Relaxed structures: Zr3Fe3NiGe2

In Zr3Fe3NiGe2, one Ge atom in 6 was replaced by Al or Sb. All runs used one cell of 27 atoms, in which the atoms and the lattice relaxed.

Zr3Fe3NiGe2 (P31m), spin-polarized, relaxed in r2SCAN:
{"group": "P31m", "cell": {"a": 6.725, "c": 3.679}, "sites": [["Fe", "3c", 0, 0.7611, 0.5], ["Ge", "2b", "1/3", "2/3", 0.5], ["Ni", "1a", 0, 0, 0.0002], ["Zr", "3c", 0, 0.4016, 0.9999]]}

Zr3Fe3NiGe2 (P31m), spin-polarized, relaxed in PBEsol (doubtful: it relaxed to a cell whose proportions differ from the given one's by over 8%):
{"group": "P31m", "cell": {"a": 6.368, "c": 3.785}, "sites": [["Fe", "3c", 0, 0.778, 0.4999], ["Ge", "2b", "1/3", "2/3", 0.5], ["Ni", "1a", 0, 0, 0.9999], ["Zr", "3c", 0, 0.3912, 0.0001]]}

Zr3Fe3NiGe2 (started in P31m), spin-polarized, relaxed in r2SCAN+rVV10:
{"group": "P-62m", "cell": {"a": 6.704, "c": 3.667}, "sites": [["Fe", "3g", 0, 0.7606, 0.5], ["Ge", "2d", "1/3", "2/3", 0.5], ["Ni", "1a", 0, 0, 0], ["Zr", "3f", 0, 0.4015, 0]]}

Zr3Fe3NiGe2 (P31m), spin-polarized, relaxed in HSE06:
{"group": "P31m", "cell": {"a": 6.801, "c": 3.664}, "sites": [["Fe", "3c", 0, 0.7569, 0.4999], ["Ge", "2b", "1/3", "2/3", 0.5], ["Ni", "1a", 0, 0, 0.0001], ["Zr", "3c", 0, 0.4088, 0]]}

Zr3Fe3NiGe2 (P31m), spin-polarized, relaxed in HISS:
{"group": "P31m", "cell": {"a": 6.738, "c": 3.791}, "sites": [["Fe", "3c", 0, 0.7658, 0.4998], ["Ge", "2b", "1/3", "2/3", 0.5002], ["Ni", "1a", 0, 0, 0.9997], ["Zr", "3c", 0, 0.3993, 0.0001]]}

Al substituting for Ge in Zr3Fe3NiGe2 (P31m), 1 in 6, spin-polarized, relaxed in r2SCAN:
{"group": "R3", "cell": {"a": 11.696, "c": 10.994}, "sites": [["Al", "3a", 0, 0, 0.1663], ["Fe", "9b", 0.0793, 0.8264, 0.167], ["Fe", "9b", 0.0796, 0.8261, 0.8328], ["Fe", "9b", 0.08, 0.5867, 0.167], ["Ge", "3a", 0, 0, 0.4982], ["Ge", "3a", 0, 0, 0.8355], ["Ge", "9b", 0.0002, 0.3337, 0.8333], ["Ni", "9b", 0.0002, 0.6659, 0], ["Zr", "9b", 0.1979, 0.4655, 0.001], ["Zr", "9b", 0.1981, 0.0646, 0.6667], ["Zr", "9b", 0.1983, 0.4647, 0.6655]]}

Al substituting for Ge in Zr3Fe3NiGe2 (P31m), 1 in 6, spin-polarized, relaxed in PBEsol (doubtful: it relaxed to a cell whose proportions differ from the given one's by over 8%):
{"group": "R3", "cell": {"a": 11.047, "c": 11.411}, "sites": [["Al", "3a", 0, 0, 0.1668], ["Fe", "9b", 0.0715, 0.592, 0.8333], ["Fe", "9b", 0.0737, 0.8143, 0.8332], ["Fe", "9b", 0.0744, 0.592, 0.1667], ["Ge", "3a", 0, 0, 0.5], ["Ge", "3a", 0, 0, 0.8333], ["Ge", "9b", 0.0036, 0.3357, 0.8333], ["Ni", "9b", 0.0014, 0.6674, 0.3333], ["Zr", "9b", 0.2017, 0.4646, 0.3336], ["Zr", "9b", 0.2022, 0.4622, 0.0028], ["Zr", "9b", 0.2032, 0.4626, 0.6637]]}

Al substituting for Ge in Zr3Fe3NiGe2 (P31m), 1 in 6, spin-polarized, relaxed in r2SCAN+rVV10:
{"group": "R3", "cell": {"a": 11.66, "c": 10.956}, "sites": [["Al", "3a", 0, 0, 0.1663], ["Fe", "9b", 0.0794, 0.8265, 0.1669], ["Fe", "9b", 0.0797, 0.8263, 0.8328], ["Fe", "9b", 0.0801, 0.8268, 0.5003], ["Ge", "3a", 0, 0, 0.4983], ["Ge", "3a", 0, 0, 0.8354], ["Ge", "9b", 0.0002, 0.3331, 0.1667], ["Ni", "9b", 0.0001, 0.6658, 0], ["Zr", "9b", 0.198, 0.4654, 0.0011], ["Zr", "9b", 0.1982, 0.0648, 0.6667], ["Zr", "9b", 0.1985, 0.4647, 0.6654]]}

Al substituting for Ge in Zr3Fe3NiGe2 (P31m), 1 in 6, spin-polarized, relaxed in HSE06:
{"group": "R3", "cell": {"a": 11.825, "c": 10.956}, "sites": [["Al", "3a", 0, 0, 0.1666], ["Fe", "9b", 0.0804, 0.8289, 0.1668], ["Fe", "9b", 0.0806, 0.8286, 0.8329], ["Fe", "9b", 0.0813, 0.5852, 0.167], ["Ge", "3a", 0, 0, 0.4974], ["Ge", "3a", 0, 0, 0.8359], ["Ge", "9b", 0.0003, 0.3329, 0.1667], ["Ni", "9b", 0.0013, 0.6672, 0.3334], ["Zr", "9b", 0.1955, 0.0596, 0.6666], ["Zr", "9b", 0.196, 0.4669, 0.0013], ["Zr", "9b", 0.1962, 0.4666, 0.6654]]}

Al substituting for Ge in Zr3Fe3NiGe2 (P31m), 1 in 6, spin-polarized, relaxed in HISS:
{"group": "R3", "cell": {"a": 11.748, "c": 11.173}, "sites": [["Al", "3a", 0, 0, 0.1663], ["Fe", "9b", 0.0789, 0.8277, 0.1658], ["Fe", "9b", 0.0802, 0.8274, 0.8345], ["Fe", "9b", 0.0827, 0.5827, 0.1662], ["Ge", "3a", 0, 0, 0.4972], ["Ge", "3a", 0, 0, 0.8371], ["Ge", "9b", 0.0025, 0.3356, 0.8331], ["Ni", "9b", 0.0127, 0.6725, 0.3337], ["Zr", "9b", 0.1952, 0.059, 0.6668], ["Zr", "9b", 0.1979, 0.4626, 0.6628], ["Zr", "9b", 0.2003, 0.4652, 0.0035]]}
